Relaxed structures: SnGeO4

The amount of Al in SnGeO4 was varied, by putting it in place of one Sn atom in cells of 48 and 24 atoms. In each cell the atoms and the lattice relaxed.

Al substituting for Sn in SnGeO4 (Cmmm), 12.5% Al, relaxed in r2SCAN:
{"group": "Fmmm", "cell": {"a": 12.075, "b": 12.794, "c": 13.052}, "sites": [["Al", "4b", 0, 0, 0.5], ["Ge", "16n", 0.1237, 0, 0.254], ["Ge", "16o", 0.124, 0.2472, 0.5], ["O", "8i", 0, 0, 0.1605], ["O", "8i", 0, 0, 0.348], ["O", "16j", 0.25, 0.25, 0.0916], ["O", "16m", 0, 0.2474, 0.0922], ["O", "16n", 0.2498, 0, 0.1584], ["O", "16o", 0.1157, 0.1011, 0.5], ["O", "16o", 0.1267, 0.1045, 0], ["O", "32p", 0.1249, 0.1456, 0.2513], ["Sn", "4a", 0, 0, 0], ["Sn", "8c", 0, 0.25, 0.25], ["Sn", "8f", 0.25, 0.25, 0.25], ["Sn", "8g", 0.2448, 0, 0.5]]}

Al substituting for Sn in SnGeO4 (Cmmm), 12.5% Al, relaxed in PBEsol:
{"group": "Fmmm", "cell": {"a": 12.124, "b": 12.838, "c": 13.085}, "sites": [["Al", "4b", 0, 0, 0.5], ["Ge", "16n", 0.1236, 0, 0.2541], ["Ge", "16o", 0.1241, 0.247, 0.5], ["O", "8i", 0, 0, 0.1606], ["O", "8i", 0, 0, 0.3481], ["O", "16j", 0.25, 0.25, 0.0915], ["O", "16m", 0, 0.2472, 0.0921], ["O", "16n", 0.2496, 0, 0.1586], ["O", "16o", 0.1155, 0.1007, 0.5], ["O", "16o", 0.1267, 0.1043, 0], ["O", "32p", 0.1249, 0.1459, 0.2514], ["Sn", "4a", 0, 0, 0], ["Sn", "8c", 0, 0.25, 0.25], ["Sn", "8f", 0.25, 0.25, 0.25], ["Sn", "8g", 0.2448, 0, 0.5]]}

Al substituting for Sn in SnGeO4 (Cmmm), 25% Al, spin-polarized, relaxed in r2SCAN:
{"group": "Immm", "cell": {"a": 6.363, "b": 6.514, "c": 11.969}, "sites": [["Al", "2d", 0, 0.5, 0], ["Ge", "4i", 0, 0, 0.1232], ["Ge", "4i", 0, 0, 0.3767], ["O", "4g", 0, 0.1911, 0], ["O", "4h", 0, 0.1856, 0.5], ["O", "8l", 0, 0.1829, 0.2511], ["O", "8m", 0.203, 0.5, 0.1148], ["O", "8m", 0.2083, 0.5, 0.3731], ["Sn", "2b", 0, 0.5, 0.5], ["Sn", "4j", 0, 0.5, 0.2435]]}

Al substituting for Sn in SnGeO4 (Cmmm), 25% Al, spin-polarized, relaxed in PBEsol:
{"group": "Immm", "cell": {"a": 6.384, "b": 6.53, "c": 12.017}, "sites": [["Al", "2d", 0, 0.5, 0], ["Ge", "4i", 0, 0, 0.1229], ["Ge", "4i", 0, 0, 0.3765], ["O", "4g", 0, 0.1914, 0], ["O", "4h", 0, 0.1853, 0.5], ["O", "8l", 0, 0.1827, 0.2509], ["O", "8m", 0.2025, 0.5, 0.1146], ["O", "8m", 0.2077, 0.5, 0.3731], ["Sn", "2b", 0, 0.5, 0.5], ["Sn", "4j", 0, 0.5, 0.2433]]}
